Tetragonal CdCu4O5 from first principles

CdCu4O5 was derived from CdZn4O5 (I-4m2; itself made from ZnO by substitution) by replacing Zn by Cu.

r2SCAN: meta-GGA DFT (VASP), gave the structure
PBEsol: plane-wave DFT (VASP), relaxed for itself

Computing times, on virtual CPUs of a shared Intel Xeon server
Method | k-points | One run
r2SCAN (VASP) | 9×9×9 | 4 min on 12 CPUs
PBEsol (VASP) | 9×9×9 | 2.3 min on 4 CPUs
rSCAN (VASP) | 9×9×9 | 5.5 min on 6 CPUs
One run is the wall time to compute the 10-atom cell from scratch, at fixed geometry with those k-points, plus any analysis of its bands, orbitals and charges, which differs between methods.

The density of states is a broadened average over interpolated bands, and can be 20% or more from the value at the Fermi level itself.

The crystal is tetragonal (I-4m2). Its primitive cell in extended XYZ format, in Å:
10
Lattice="0 -3.3315 0 -3.3315 0 0 1.6657 -1.6657 -10.8708" pbc="T T T"
O 0 -1.666 -1.426
O -1.666 -3.331 -3.441
O 0 -1.666 -5.435
O -1.666 -3.331 -7.43
O 0 -1.666 -9.445
Cu -1.666 -1.666 -2.452
Cu 0 -3.331 -4.424
Cu -1.666 -1.666 -6.447
Cu 0 -3.331 -8.419
Cd 0 0 0

Property | Method and value
Formation energy (eV/atom) | r2SCAN gives −0.646, PBEsol gives −0.556
Volume per atom (Å³) | r2SCAN gives 12.07, PBEsol gives 11.97
Density of states at E_F (states/eV per atom) | r2SCAN gives 0.99, PBEsol gives 0.99

It has no band gap in r2SCAN, and the states at the Fermi level are mainly Cu d and O p. The machine-learned potential PET-OMat-S has no result, as it relaxes the crystal to another structure.